Cubic ZrNi4Cu from first principles

This crystal was built from ZrNi4Zn (F-43m) by replacing Zn by Cu.

r2SCAN: meta-GGA DFT (our DFT code), gave the structure
PBEsol: plane-wave DFT (our DFT code), relaxed for itself

Computing times, on virtual CPUs of a shared AMD EPYC server
Method | k-points | One run
r2SCAN (our DFT code) | 9×9×9 | 44 s on 1 CPU
PBEsol (our DFT code) | 9×9×9 | 26 s on 1 CPU
r2SCAN+rVV10 (VASP) | 9×9×9 | not given
MS-B86bl (VASP) | 9×9×9 | not given
HSE06 (our DFT code) | 7×7×7 | 88 s on 4 CPUs
HSE12+SOC (our DFT code) | 7×7×7 | 5.4 min on 12 CPUs
PBEsol+DMFT (w2dynamics) | 16×16×16 | not given
One run is the wall time to compute the 6-atom cell from scratch, at fixed geometry with those k-points, plus any analysis of its bands, orbitals and charges, which differs between methods. DMFT's k-points and times are for primitive cells, which can have fewer atoms, and one run covers its bands and all the iterations of its loop.

The properties listed below are for a state with no moment on Ni. The plasma energy is the unscreened one, from the bands' slopes on the Fermi surface, which was sampled on a fine grid of its own, and not on the k-mesh. It is not the plasmon's energy, which is shifted by transitions between bands. Among metals that have been measured, Drude fits to optical data mostly come within 10% of such values for simple and noble metals. They are up to about 40% lower for transition metals and their compounds, and lower still for strongly correlated ones. The resistivity is only the part that phonons cause in a perfect, ordered crystal, by the Boltzmann equation with harmonic phonons and no thermal expansion. In tests, half of 74 compounds measured 1.1 to 2 times r2SCAN's value, or 1.2 to 2.1 times PBEsol's, in part from their defects. A quarter measured more, carbides often several times as much, and a few about a third less than was computed.

Formation energy (eV/atom): r2SCAN gives −0.341, PBEsol gives −0.379
Volume per atom (Å³): r2SCAN gives 12.33, PBEsol gives 12.19
Resistivity from phonons at 300 K (mean over directions), in μΩ cm: r2SCAN gives 13.9, PBEsol gives 14.9
Drude plasma energy (mean over directions), in eV: r2SCAN gives 3.83, PBEsol gives 3.70

It has no band gap in r2SCAN, and the states at the Fermi level are mainly Ni d. It has none in HSE06 or HSE12+SOC either. Dynamical mean-field theory (PBEsol+DMFT in w2dynamics; U = 8.5 eV and J = 0.93 eV on Ni d) describes the paramagnet at 600 K. Such results depend on U and J. The paramagnet is a Fermi liquid. It has a mass enhancement of 1.5 and no large unscreened d moment.

At 0 K, r2SCAN finds no imaginary vibration in a supercell of 384 atoms.

data_ZrNi4Cu
_symmetry_space_group_name_H-M 'F-43m'
_symmetry_Int_Tables_number 216
_cell_length_a 6.664
_cell_length_b 6.664
_cell_length_c 6.664
_cell_angle_alpha 90
_cell_angle_beta 90
_cell_angle_gamma 90
loop_
_atom_site_label
_atom_site_fract_x
_atom_site_fract_y
_atom_site_fract_z
Ni1 0.124 0.124 0.624
Cu1 0.25 0.25 0.25
Zr1 0 0 0